Relaxed structures: MgO

The outermost plane of Mg on both faces of a (001) film of MgO was replaced by Cu, Zn or Cd. The film has 8 atoms in its cell. They relaxed, at the in-plane lattice that an earlier step gave it.

A (001) film of MgO, about 8 Å thick, with Cu for the outermost Mg, relaxed in LDA (Quantum ESPRESSO):
8
Lattice="2.9429 0 0 0 2.9429 0 0 0 19.2912" pbc="T T F"
O 0 0 6.484
Cu 1.471 1.471 6.473
Mg 0 0 8.57
O 1.471 1.471 8.621
O 0 0 10.671
Mg 1.471 1.471 10.722
Cu 0 0 12.818
O 1.471 1.471 12.807

A (001) film of MgO, about 8 Å thick, with Zn for the outermost Mg, relaxed in LDA (Quantum ESPRESSO):
8
Lattice="2.9429 0 0 0 2.9429 0 0 0 19.2912" pbc="T T F"
O 0 0 6.481
Zn 1.471 1.471 6.508
Mg 0 0 8.581
O 1.471 1.471 8.617
O 0 0 10.674
Mg 1.471 1.471 10.711
Zn 0 0 12.783
O 1.471 1.471 12.81

A (001) film of MgO, about 8 Å thick, with Cd for the outermost Mg, relaxed in LDA (Quantum ESPRESSO):
8
Lattice="2.9429 0 0 0 2.9429 0 0 0 19.2912" pbc="T T F"
Cd 1.471 1.471 6.179
O 0 0 6.397
Mg 0 0 8.593
O 1.471 1.471 8.608
O 0 0 10.684
Mg 1.471 1.471 10.699
O 1.471 1.471 12.895
Cd 0 0 13.112
